Relaxed structures: VPtSSe3

Sheets with different numbers of (100) layers were taken from layered VPtSSe3, stacked as in the bulk. Indices refer to the conventional cell of the ordered crystal (Cm). Each sheet stands free in vacuum, and its atoms and in-plane lattice relaxed.

VPtSSe3 (Cm), spin-polarized, relaxed in r2SCAN+D3(BJ):
{"group": "Cm", "cell": {"a": 23.508, "b": 3.56, "c": 5.863, "beta": 94.76}, "sites": [["Pt", "2a", 0.0056, 0.5, 0.5444], ["Pt", "2a", 0.246, 0.5, 0.6462], ["S", "2a", 0.0681, 0, 0.4284], ["S", "2a", 0.1811, 0.5, 0.3001], ["Se", "2a", 0.0612, 0.5, 0.9302], ["Se", "2a", 0.1901, 0, 0.8207], ["Se", "2a", 0.3009, 0.5, 0.0297], ["Se", "2a", 0.3161, 0, 0.5297], ["Se", "2a", 0.4338, 0, 0.1969], ["Se", "2a", 0.4499, 0.5, 0.7185], ["V", "2a", 0.0041, 0, 0.127], ["V", "2a", 0.2431, 0, 0.2283]]}

A sheet of VPtSSe3 (Cm), 1 layer, spin-polarized, relaxed in rVV10:
6
Lattice="5.9637 0 0 0 3.58 0 0 0 16.2197" pbc="T T F"
Se 4.517 1.79 6.496
Se 1.619 0 6.875
Pt 5.389 0 8.18
V 2.911 1.79 8.272
Se 0.594 1.79 9.534
S 3.464 0 9.742

A sheet of VPtSSe3 (Cm), 1 layer, spin-polarized, relaxed in r2SCAN+D3(BJ):
6
Lattice="5.8561 0 0 0 3.5405 0 0 0 16.2197" pbc="T T F"
Se 4.459 1.77 6.535
Se 1.583 0 6.894
Pt 5.292 0 8.176
V 2.851 1.77 8.265
Se 0.559 1.77 9.5
S 3.417 0 9.727

A sheet of VPtSSe3 (Cm), 2 layers, spin-polarized, relaxed in rVV10:
12
Lattice="5.9855 0 0 0 3.6031 0 0 0 21.9948" pbc="T T F"
Se 4.541 1.802 6.482
Se 1.631 0 6.859
Pt 5.418 0 8.162
V 2.928 1.802 8.245
Se 0.604 1.802 9.505
S 3.458 0 9.704
S 4.446 1.802 12.327
Se 1.5 0 12.489
Pt 5.283 0 13.82
V 2.797 1.802 13.848
Se 0.48 1.802 15.15
Se 3.334 0 15.527

A sheet of VPtSSe3 (Cm), 2 layers, spin-polarized, relaxed in r2SCAN+D3(BJ):
12
Lattice="5.8645 0 0 0 3.5569 0 0 0 21.9948" pbc="T T F"
Se 4.465 1.778 6.516
Se 1.586 0 6.875
Pt 5.301 0 8.154
V 2.854 1.778 8.24
Se 0.563 1.778 9.465
S 3.402 0 9.69
S 4.379 1.778 12.355
Se 1.468 0 12.515
Pt 5.184 0 13.822
V 2.736 1.778 13.857
Se 0.452 1.778 15.123
Se 3.292 0 15.507
